Crystal record: TiHfSi (P63/mmc)

This crystal was modelled from BeHfSi (P63/mmc) by replacing Be by Ti.

How was it computed?
Structure relaxed by PBEsol in the program VASP. Also run on that structure: SCAN (GPAW). Relaxed separately: the machine-learned potential PET-MAD-S 1.6 and PBE (our DFT code).

Computing times, on virtual CPUs of a shared Intel Xeon (Granite Rapids) server
Method | k-points | One run
PBEsol (VASP) | 12×12×6 | not given
PBE (our DFT code) | 12×12×6 | 14 s on 1 CPU
SCAN (GPAW) | 12×12×6 | not given
PET-MAD-S 1.6 | n/a | under 1 s on 1 CPU
One run is the wall time to compute the 6-atom cell from scratch, at fixed geometry with those k-points, plus any analysis of its bands, orbitals and charges, which differs between methods.

The cell's proportions changed by 54% as it relaxed. The density of states is a broadened average over interpolated bands, and can be 20% or more from the value at the Fermi level itself. The orbitals' densities at the program's own Fermi level add up to more than the PBEsol density of states. Two such values in three are over 10% too low, and some by half.

Where are the atoms?
The crystal is hexagonal (P63/mmc). Its primitive cell in POSCAR format:
TiHfSi
1.0
4.4892 0 0
-2.2446 3.8877 0
0 0 5.5676
Ti Si Hf
2 2 2
Direct
0.3333 0.6667 0.25
0.6667 0.3333 0.75
0.3333 0.6667 0.75
0.6667 0.3333 0.25
0 0 0
0 0 0.5

What does the calculation predict?
Property | PBEsol | PET-MAD-S 1.6 | SCAN | PBE
Formation energy (eV/atom) | −0.630 | −0.552 | n/a | −0.550
Volume per atom (Å³) | 16.19 | 16.68 | n/a | 16.78
Bulk modulus (GPa) | 149 | 127 | n/a | n/a
Density of states at E_F (states/eV per atom) | 0.36 | n/a | 0.29 | 0.39
Shear modulus (GPa) | 86 | 71 | n/a | n/a
Debye temperature from elasticity (K) | 410 | 376 | n/a | n/a
Highest phonon at Γ (cm⁻¹) | 350 | 323 | n/a | 337

It has no band gap in PBEsol, and the states at the Fermi level are mainly Ti d and Hf d.

What is known of its stability?
At 0 K, PBEsol finds no imaginary vibration at the zone centre.